Relaxed structures: GaBP2

One point defect at a time was put into GaBP2: P vacancy (next to 3 B and 1 Ga); P interstitial. The perfect cell has 36 atoms. Its lattice was held, and the atoms relaxed.

A neutral P vacancy (next to 3 B and 1 Ga) in GaBP2 (P3m1), 36-atom cell, spin-polarized, relaxed in PBEsol (VASP):
{"group": "R3m", "cell": {"a": 10.465, "c": 17.721}, "sites": [["B", "9b", 0.0686, 0.5343, 0.0006], ["B", "9b", 0.11, 0.2201, 0.0046], ["B", "9b", 0.1107, 0.2214, 0.6668], ["Ga", "3a", 0, 0, 0.2049], ["Ga", "3a", 0, 0, 0.4963], ["Ga", "3a", 0, 0, 0.8354], ["Ga", "18c", 0.0036, 0.3336, 0.1668], ["P", "3a", 0, 0, 0.6306], ["P", "3a", 0, 0, 0.9675], ["P", "9b", 0.1023, 0.2047, 0.1174], ["P", "9b", 0.1085, 0.5542, 0.1052], ["P", "9b", 0.111, 0.222, 0.778], ["P", "18c", 0.0015, 0.3381, 0.2993]]}

A neutral P interstitial in GaBP2 (P3m1), 36-atom cell, spin-polarized, relaxed in PBEsol (VASP):
37
Lattice="0 6.0419 5.9069 -5.2324 3.0209 -5.9069 -5.2324 -3.0209 5.9069" pbc="T T T"
Ga -5.206 3.056 -2.86
P -4.194 4.98 -1.084
P -5.289 2.772 -0.531
B -8.733 1.004 -0.054
B -5.264 0.895 0.046
B -1.774 1.005 0.026
B -3.535 3.625 0.044
B -6.949 3.977 0.014
B -5.296 7.317 0.057
P -8.733 0.989 1.879
P -5.256 0.945 2.015
P -1.753 0.982 2.004
P -6.897 4.042 1.964
P -3.484 3.966 1.963
P -5.238 7.102 1.983
Ga -8.679 3.041 2.856
Ga -3.51 6.011 2.933
Ga -7.041 -0.005 3.019
Ga -3.492 -0.032 3.007
Ga -5.208 2.975 3.011
Ga -1.74 2.995 3.026
Ga -6.96 6.05 2.99
P -8.72 3.921 5.166
P -7.008 -0.105 5.338
P -3.506 0.005 5.325
P -5.277 3.02 5.325
P -1.721 3.034 5.334
P -3.513 5.992 5.308
P -6.931 6.07 5.313
B -5.293 0.99 5.918
B -3.509 3.992 5.921
B -6.932 4.168 5.952
P -5.263 0.997 7.871
P -6.981 4.036 7.893
P -3.505 3.993 7.897
Ga -5.256 3.005 8.915
P -5.341 3.136 11.23
